Relaxed structures: KCl

In KCl, a fraction x of the Cl atoms was replaced by I. Every composition used one cell of 8 atoms with 4 of these sites, and the atoms and the lattice relaxed.

KCl (Fm-3m), relaxed in r2SCAN (our DFT code):
{"group": "Fm-3m", "cell": {"a": 6.294}, "sites": [["Cl", "4b", 0, 0, 0.5], ["K", "4a", 0, 0, 0]]}

KCl (Fm-3m), relaxed in LAK (VASP):
{"group": "Fm-3m", "cell": {"a": 6.231}, "sites": [["Cl", "4b", 0, 0, 0.5], ["K", "4a", 0, 0, 0]]}

K4ICl3 (Pm-3m), relaxed in r2SCAN (our DFT code):
{"group": "Pm-3m", "cell": {"a": 6.554}, "sites": [["Cl", "3d", 0, 0, 0.5], ["I", "1b", 0.5, 0.5, 0.5], ["K", "1a", 0, 0, 0], ["K", "3c", 0, 0.5, 0.5]]}

K4ICl3 (Pm-3m), relaxed in PBEsol (Quantum ESPRESSO):
{"group": "Pm-3m", "cell": {"a": 6.475}, "sites": [["Cl", "3d", 0, 0, 0.5], ["I", "1b", 0.5, 0.5, 0.5], ["K", "1a", 0, 0, 0], ["K", "3c", 0, 0.5, 0.5]]}

K4ICl3 (Pm-3m), relaxed in LDA (our DFT code):
{"group": "Pm-3m", "cell": {"a": 6.321}, "sites": [["Cl", "3d", 0, 0, 0.5], ["I", "1b", 0.5, 0.5, 0.5], ["K", "1a", 0, 0, 0], ["K", "3c", 0, 0.5, 0.5]]}

K4ICl3 (Pm-3m), relaxed in LAK (VASP):
{"group": "Pm-3m", "cell": {"a": 6.5}, "sites": [["Cl", "3d", 0, 0, 0.5], ["I", "1b", 0.5, 0.5, 0.5], ["K", "1a", 0, 0, 0], ["K", "3c", 0, 0.5, 0.5]]}

K4ICl3 (Pm-3m), relaxed in AM05 (SIESTA):
{"group": "Pm-3m", "cell": {"a": 6.621}, "sites": [["Cl", "3d", 0, 0, 0.5], ["I", "1b", 0.5, 0.5, 0.5], ["K", "1a", 0, 0, 0], ["K", "3c", 0, 0.5, 0.5]]}

K2ICl (P4/mmm), relaxed in r2SCAN (our DFT code):
{"group": "P4/mmm", "cell": {"a": 4.786, "c": 6.765}, "sites": [["Cl", "1c", 0.5, 0.5, 0], ["I", "1b", 0, 0, 0.5], ["K", "1a", 0, 0, 0], ["K", "1d", 0.5, 0.5, 0.5]]}

K2ICl (P4/mmm), relaxed in PBEsol (Quantum ESPRESSO):
{"group": "P4/mmm", "cell": {"a": 4.722, "c": 6.678}, "sites": [["Cl", "1c", 0.5, 0.5, 0], ["I", "1b", 0, 0, 0.5], ["K", "1a", 0, 0, 0], ["K", "1d", 0.5, 0.5, 0.5]]}

K2ICl (P4/mmm), relaxed in LDA (our DFT code):
{"group": "P4/mmm", "cell": {"a": 4.609, "c": 6.515}, "sites": [["Cl", "1c", 0.5, 0.5, 0], ["I", "1b", 0, 0, 0.5], ["K", "1a", 0, 0, 0], ["K", "1d", 0.5, 0.5, 0.5]]}

K2ICl (P4/mmm), relaxed in LAK (VASP):
{"group": "P4/mmm", "cell": {"a": 4.755, "c": 6.714}, "sites": [["Cl", "1c", 0.5, 0.5, 0], ["I", "1b", 0, 0, 0.5], ["K", "1a", 0, 0, 0], ["K", "1d", 0.5, 0.5, 0.5]]}

K2ICl (P4/mmm), relaxed in AM05 (SIESTA):
{"group": "P4/mmm", "cell": {"a": 4.825, "c": 6.828}, "sites": [["Cl", "1c", 0.5, 0.5, 0], ["I", "1b", 0, 0, 0.5], ["K", "1a", 0, 0, 0], ["K", "1d", 0.5, 0.5, 0.5]]}

K4I3Cl (Pm-3m), relaxed in r2SCAN (our DFT code):
{"group": "Pm-3m", "cell": {"a": 6.943}, "sites": [["Cl", "1a", 0, 0, 0], ["I", "3c", 0, 0.5, 0.5], ["K", "1b", 0.5, 0.5, 0.5], ["K", "3d", 0, 0, 0.5]]}

K4I3Cl (Pm-3m), relaxed in PBEsol (Quantum ESPRESSO):
{"group": "Pm-3m", "cell": {"a": 6.843}, "sites": [["Cl", "1a", 0, 0, 0], ["I", "3c", 0, 0.5, 0.5], ["K", "1b", 0.5, 0.5, 0.5], ["K", "3d", 0, 0, 0.5]]}

K4I3Cl (Pm-3m), relaxed in LDA (our DFT code):
{"group": "Pm-3m", "cell": {"a": 6.681}, "sites": [["Cl", "1a", 0, 0, 0], ["I", "3c", 0, 0.5, 0.5], ["K", "1b", 0.5, 0.5, 0.5], ["K", "3d", 0, 0, 0.5]]}

K4I3Cl (Pm-3m), relaxed in LAK (VASP):
{"group": "Pm-3m", "cell": {"a": 6.908}, "sites": [["Cl", "1a", 0, 0, 0], ["I", "3c", 0, 0.5, 0.5], ["K", "1b", 0.5, 0.5, 0.5], ["K", "3d", 0, 0, 0.5]]}

K4I3Cl (Pm-3m), relaxed in AM05 (SIESTA):
{"group": "Pm-3m", "cell": {"a": 6.997}, "sites": [["Cl", "1a", 0, 0, 0], ["I", "3c", 0, 0.5, 0.5], ["K", "1b", 0.5, 0.5, 0.5], ["K", "3d", 0, 0, 0.5]]}

KI (Fm-3m), relaxed in r2SCAN (our DFT code):
{"group": "Fm-3m", "cell": {"a": 7.092}, "sites": [["I", "4b", 0, 0, 0.5], ["K", "4a", 0, 0, 0]]}

KI (Fm-3m), relaxed in AM05 (SIESTA):
{"group": "Fm-3m", "cell": {"a": 7.146}, "sites": [["I", "4b", 0, 0, 0.5], ["K", "4a", 0, 0, 0]]}
